Monoclinic TiSnSe4 from first principles

This crystal was built from ZrSnSe4 (P2/m; itself made from SnS2 by substitution) by replacing Zr by Ti.

How was it computed?
Our DFT code relaxed the cell in PBE+D3(BJ), with our DFT code's soft PAW datasets, plane waves to 420 eV, Gaussian smearing of 0.1 eV. A copy was also relaxed with LDA (VASP).

Computing times, on virtual CPUs of a shared Intel Xeon (Granite Rapids) server
Method | k-points | One run
PBE+D3(BJ) (our DFT code) | 6×9×5 | 71 s on 1 CPU
LDA (VASP) | 6×9×5 | not given
r2SCAN (VASP) | 6×9×5 | not given
One run is the wall time to compute the 6-atom cell from scratch, at fixed geometry with those k-points, plus any analysis of its bands, orbitals and charges, which differs between methods.

The density of states is a broadened average over interpolated bands, and can be 20% or more from the value at the Fermi level itself.

What does the calculation predict?
Property | Method and value
Formation energy (eV/atom) | PBE+D3(BJ) gives −0.680, LDA gives −0.682
Volume per atom (Å³) | PBE+D3(BJ) gives 23.39, LDA gives 22.63
Bulk modulus (GPa) | PBE+D3(BJ) gives 38
Density of states at E_F (states/eV per atom) | PBE+D3(BJ) gives 0.29, LDA gives 0.29
Shear modulus (GPa) | PBE+D3(BJ) gives 18
Highest phonon at Γ (cm⁻¹) | PBE+D3(BJ) gives 273

It has no band gap in PBE+D3(BJ), and the states at the Fermi level are mainly Se p. Local-orbital optB88-vdW in the program CP2K disagrees on the volume per atom, giving 25.34 Å³.

What is known of its stability?
At 0 K, PBE+D3(BJ) finds no imaginary vibration at the zone centre, though local-orbital optB88-vdW in the program CP2K finds it unstable, with imaginary vibration at the zone centre (down to 36i cm⁻¹).

Where are the atoms?
The crystal is monoclinic (P2/m). Its primitive cell in POSCAR format:
TiSnSe4
1.0
5.8496 0 0.0138
0 3.6371 0
0.0074 0 6.595
Se Ti Sn
4 1 1
Direct
0.7329 0 0.6913
0.2599 0.5 0.8469
0.7401 0.5 0.1531
0.2671 0 0.3087
0 0 0
0 0.5 0.5